Crystal record: Ni3SnTeO8 (Fdd2)

The starting structure is that of Cu3PbTeO8 (Fdd2), with Cu replaced by Ni, and Pb replaced by Sn.

VASP relaxed the atoms and the lattice in PBE+U, with PBE PAW potentials (O, Ni_pv, Sn_d, Te), a 520 eV cutoff, Gaussian smearing of 0.05 eV, U = 6.2 eV on Ni d and 5×5×5 k-points along the computed cell's own vectors. r2SCAN was run once at that geometry, with no U, from the same starting spins. The spins are collinear and spin–orbit coupling is left out, so no moment has an orbital part. An atom's moment is the part within a sphere round it, so the atoms' moments needn't add up to the cell's. In a test, such moments on V to Ni lay typically 0.2 to 0.4 μB from measured ordered moments. In a test, a search of spin orders like the one below ended with antiparallel spins for three in four known antiferromagnets, and with parallel ones for seven in eight ferromagnets.

Computing times, on virtual CPUs of a shared Intel Xeon server
Method | k-points | Work | Runs | Total CPU time
PBE+U (VASP) | 5×5×5 | 1 cell of 26 atoms, relaxed | 15 | 57 h
r2SCAN (VASP) | 5×5×5 | 1 cell of 26 atoms, fixed geometry | 1 | 5.1 h
A total includes any relaxation, mostly from another method's geometry, and further runs for band edges, spin states, other properties or references, whose cells and meshes can differ.

The PBE+U formation energy is against the pure elements, each relaxed by the same method but with no U on Ni. It includes the fitted corrections of Wang et al. (2021) that the Materials Project uses: −0.687 eV for each O and −2.541 eV for each Ni. In a test on known compounds, such values lay typically 0.05 eV per atom from measured enthalpies, and over 0.18 in one case of ten. It doesn't show whether the crystal is stable against other compounds.

The crystal is orthorhombic, Fdd2 (No. 43), with a = 5.400 Å, b = 10.218 Å, c = 22.755 Å. These and the sites are of the conventional cell, and the computed one has 26 atoms.

Element | Site | Position | Spin moment in PBE+U (μB) | Spin moment in r2SCAN (μB)
O | 16b | 0.2620, 0.1003, 0.1404 | 0.00 | 0.01
O | 16b | 0.1803, 0.1209, 0.5786 | 0.03 | 0.04
O | 16b | 0.0624, 0.1361, 0.0114 | 0.01 | 0.01
O | 16b | 0.0799, 0.1323, 0.4640 | 0.03 | 0.05
Ni | 8a | 0, 0, 0.6945 | −1.78 | −1.66
Ni | 8a | 0, 0, 0.9431 | 1.78 | 1.67
Ni | 8a | 0, 0, 0.5246 | 1.77 | 1.65
Sn | 8a | 0, 0, 0.0989 | 0.00 | 0.00
Te | 8a | 0, 0, 0.2673 | 0.00 | 0.00

Property | Method and value
Net spin moment of the 26-atom cell | PBE+U gives 4.00 μB, r2SCAN gives 4.00 μB
Formation energy | PBE+U gives −1.288 eV/atom
Volume | PBE+U gives 12.07 Å³ per atom

In PBE+U the state given has antiparallel spins that don't cancel, and a gap at the computed k-points. Its spins started with sizes of 3 μB on Ni. The crystal was first relaxed from a start with parallel spins, and two other patterns of signs were then tried at that geometry. The lower lay 5 meV per atom of Ni below the first state, so it was relaxed in its turn and is the one given. The first had parallel spins, with a net moment of 12.00 μB for this cell. So small a difference leaves the true order open. The relaxation kept the symmetry of the atoms and their starting spins. Any distortions of under 0.02 Å were then averaged out.